Relaxed structures: In5PAs4

The amount of Zn in In5PAs4 was varied, by putting it in place of one In atom (site 1 of 5) in cells of 30, 20 and 10 atoms. In each cell the atoms and the lattice relaxed.

Zn substituting for In (site 1 of 5) in In5PAs4 (Cm), 6.67% Zn, relaxed in r2SCAN (VASP):
30
Lattice="7.0786 -6.4027 -0.0048 7.0786 6.4027 -0.0048 -5.1543 0 9.0698" pbc="T T T"
As 7.09 -2.135 0.012
As 0.178 0 0.039
As 7.09 2.135 0.012
In 9.679 -2.173 0.53
In 9.679 2.173 0.53
Zn 2.608 0 0.568
P 3.177 -2.029 1.729
P 3.177 2.029 1.729
P 10.299 0 1.781
In 5.673 -2.128 2.244
In 12.83 0 2.192
In 5.673 2.128 2.244
As 6.411 -4.272 3.607
As 6.424 0 3.607
As 6.411 4.272 3.607
In 1.951 -2.127 3.963
In 9.042 0 4.01
In 1.951 2.127 3.963
As 2.582 -4.254 5.399
As 2.551 0 5.405
As 2.582 4.254 5.399
In 5.165 -4.31 5.936
In 5.137 0 5.904
In 5.165 4.31 5.936
As 5.8 -2.136 7.287
As 5.8 2.136 7.287
As -1.369 0 7.43
In 1.323 -4.308 7.724
In 1.238 0 7.698
In 1.323 4.308 7.724

Zn substituting for In (site 1 of 5) in In5PAs4 (Cm), 6.67% Zn, relaxed in PBEsol (VASP):
30
Lattice="7.0507 -6.3807 -0.0055 7.0507 6.3807 -0.0055 -5.1349 0 9.0326" pbc="T T T"
As 7.062 -2.128 0.011
As 0.187 0 0.041
As 7.062 2.128 0.011
In 9.642 -2.166 0.531
In 9.642 2.166 0.531
Zn 2.598 0 0.573
P 3.163 -2.017 1.715
P 3.163 2.017 1.715
P 10.258 0 1.771
In 5.647 -2.123 2.235
In 12.777 0 2.179
In 5.647 2.123 2.235
As 6.385 -4.258 3.591
As 6.4 0 3.589
As 6.385 4.258 3.591
In 1.945 -2.121 3.942
In 1.945 2.121 3.942
In 9.008 0 3.992
As 2.572 -4.238 5.376
As 2.538 0 5.379
As 2.572 4.238 5.376
In 5.147 -4.297 5.912
In 5.116 0 5.877
In 5.147 4.297 5.912
As 5.776 -2.129 7.257
As 5.776 2.129 7.257
As -1.373 0 7.412
In 1.318 -4.295 7.693
In 1.23 0 7.664
In 1.318 4.295 7.693

Zn substituting for In (site 1 of 5) in In5PAs4 (Cm), 10% Zn, relaxed in r2SCAN (VASP):
20
Lattice="-7.0243 2.0871 -0.0086 0.0406 8.4831 -0.0027 -1.9388 -2.127 -9.1096" pbc="T T T"
As -8.806 -0.029 -9.064
As -8.936 4.193 -9.112
In -6.348 4.217 -8.563
Zn -6.357 -0.024 -8.548
P -5.804 2 -7.381
P -5.774 6.429 -7.385
In -3.311 2.102 -6.87
In -3.261 6.361 -6.9
As -2.584 -0.013 -5.473
As -2.574 4.228 -5.484
In -6.991 2.087 -5.135
In -6.971 6.335 -5.142
As -6.378 4.208 -3.69
As -6.361 8.448 -3.687
In -3.783 8.51 -3.155
In -3.788 4.179 -3.147
As -3.164 6.347 -1.783
As -3.261 2.093 -1.638
In -0.636 2.08 -1.371
In -0.568 6.412 -1.349

Zn substituting for In (site 1 of 5) in In5PAs4 (Cm), 10% Zn, relaxed in PBEsol (VASP):
20
Lattice="-6.9952 2.0755 -0.009 0.0448 8.4508 -0.003 -1.9328 -2.1196 -9.0747" pbc="T T T"
As -8.898 4.171 -9.079
As -8.761 -0.031 -9.025
Zn -6.332 -0.022 -8.511
In -6.321 4.199 -8.526
P -5.783 1.986 -7.359
P -5.75 6.409 -7.365
In -3.25 6.334 -6.876
In -3.3 2.093 -6.845
As -2.573 -0.016 -5.453
As -2.561 4.209 -5.465
In -6.96 2.076 -5.119
In -6.938 6.306 -5.128
As -6.349 4.188 -3.677
As -6.334 8.411 -3.673
In -3.767 4.159 -3.133
In -3.763 8.478 -3.144
As -3.15 6.322 -1.775
As -3.252 2.082 -1.621
In -0.635 2.069 -1.368
In -0.562 6.391 -1.341

Zn substituting for In (site 1 of 5) in In5PAs4 (Cm), 20% Zn, relaxed in r2SCAN (VASP):
10
Lattice="0 -4.1949 0 -7.0009 2.0975 0.0083 -1.8986 2.0975 -9.0181" pbc="T T T"
As -8.73 0 -8.955
Zn -6.297 0 -8.417
P -5.795 2.097 -7.386
In -3.309 2.097 -6.852
As -2.577 0 -5.418
In -6.95 2.097 -5.132
As -6.366 0 -3.643
In -3.789 0 -3.081
As -3.236 -2.097 -1.6
In -0.622 -2.097 -1.327

Zn substituting for In (site 1 of 5) in In5PAs4 (Cm), 20% Zn, relaxed in PBEsol (VASP):
10
Lattice="0 -4.1704 0 -6.9728 2.0852 0.0026 -1.8984 2.0852 -8.9976" pbc="T T T"
As -8.691 0 -8.938
Zn -6.278 0 -8.393
P -5.779 2.085 -7.382
In -3.305 2.085 -6.843
As -2.568 0 -5.408
In -6.921 2.085 -5.132
As -6.344 0 -3.637
In -3.775 0 -3.078
As -3.234 -2.085 -1.587
In -0.628 -2.085 -1.324
